Relaxed structures: YAlO3

In YAlO3 at 16 GPa, every Y atom was replaced by Ga, La or Bi. Each began in the structure of YAlO3, and the atoms and the lattice relaxed at 16 GPa within its symmetry.

BiAlO3 (I4/mcm), at 16 GPa, relaxed in PBEsol (VASP):
{"group": "I4/mcm", "cell": {"a": 5.167, "c": 7.459}, "sites": [["Al", "4c", 0, 0, 0], ["Bi", "4b", 0, 0.5, 0.25], ["O", "4a", 0, 0, 0.25], ["O", "8h", 0.2082, 0.2918, 0]]}
